Cubic In4Au4BiSb3 from first principles

In4Au4BiSb3 was modelled from InNiSb (F-43m) by replacing 25% of the Sb by Bi in an ordered pattern, then replacing Ni by Au.

How was it computed?
r2SCAN: meta-GGA DFT (our DFT code), gave the structure
PBEsol: plane-wave DFT (our DFT code), relaxed for itself
MACE-MPA-0: machine-learned potential, relaxed for itself

Computing times, on virtual CPUs of a shared AMD EPYC server
Method | k-points | One run
r2SCAN (our DFT code) | 5×5×5 | 55 s on 1 CPU
PBEsol (our DFT code) | 5×5×5 | 33 s on 1 CPU
revTPSS (VASP) | 5×5×5 | not given
r2SCAN-L (VASP) | 5×5×5 | not given
HSE03 (our DFT code) | 5×5×5 | 56 s on 8 CPUs
HSE06 (our DFT code) | 5×5×5 | 59 s on 8 CPUs
MACE-MPA-0 | n/a | under 1 s on 1 CPU
One run is the wall time to compute the 12-atom cell from scratch, at fixed geometry with those k-points, plus any analysis of its bands, orbitals and charges, which differs between methods.

The density of states is a broadened average over interpolated bands, and can be 20% or more from the value at the Fermi level itself.

What does the calculation predict?
Property | Method and value
Formation energy (eV/atom) | r2SCAN gives −0.065, PBEsol gives −0.071, MACE-MPA-0 gives −0.112
Volume per atom (Å³) | r2SCAN gives 25.55, PBEsol gives 24.96, MACE-MPA-0 gives 26.63
Bulk modulus (GPa) | MACE-MPA-0 gives 58
Density of states within 0.4 eV of E_F (states/eV per atom) | r2SCAN gives 0.52, PBEsol gives 0.54

It has no band gap in r2SCAN. It has none in HSE03 or HSE06 either. With 7×7×7 k-points in place of 5×5×5, r2SCAN gives a density of states within 0.4 eV of E_F of 0.46 states/eV per atom.

What is known of its stability?
At 0 K, r2SCAN finds no imaginary vibration at the zone centre, though the hybrid HSE06 in our DFT code finds almost no stiffness against one strain.

Where are the atoms?
The crystal is cubic (P-43m). Its primitive cell in POSCAR format:
In4Au4BiSb3
1.0
0 6.7427 0
0 0 6.7427
6.7427 0 0
Au In Bi Sb
4 4 1 3
Direct
0.995 0.995 0.995
0.995 0.505 0.505
0.505 0.995 0.505
0.505 0.505 0.995
0.75 0.75 0.75
0.75 0.25 0.25
0.25 0.75 0.25
0.25 0.25 0.75
0.25 0.25 0.25
0.25 0.75 0.75
0.75 0.25 0.75
0.75 0.75 0.25